Relaxed structures: Ga3AsSb2

In Ga3AsSb2, every Ga atom was replaced by Al or In. Each began in the structure of Ga3AsSb2, and the atoms and the lattice relaxed within its symmetry.

In3AsSb2 (P3m1), relaxed in PBE (VASP):
{"group": "P3m1", "cell": {"a": 4.59, "c": 11.244}, "sites": [["As", "1b", "1/3", "2/3", 0.0827], ["In", "1a", 0, 0, 0.0122], ["In", "1b", "1/3", "2/3", 0.3213], ["In", "1c", "2/3", "1/3", 0.6661], ["Sb", "1a", 0, 0, 0.7562], ["Sb", "1c", "2/3", "1/3", 0.4116]]}

Al3AsSb2 (P3m1), held on the lattice of Ga3AsSb2, relaxed in PBE (VASP):
{"group": "P3m1", "cell": {"a": 4.292, "c": 10.505}, "sites": [["Al", "1a", 0, 0, 0.0134], ["Al", "1b", "1/3", "2/3", 0.3196], ["Al", "1c", "2/3", "1/3", 0.6664], ["As", "1b", "1/3", "2/3", 0.0827], ["Sb", "1a", 0, 0, 0.7572], ["Sb", "1c", "2/3", "1/3", 0.4108]]}
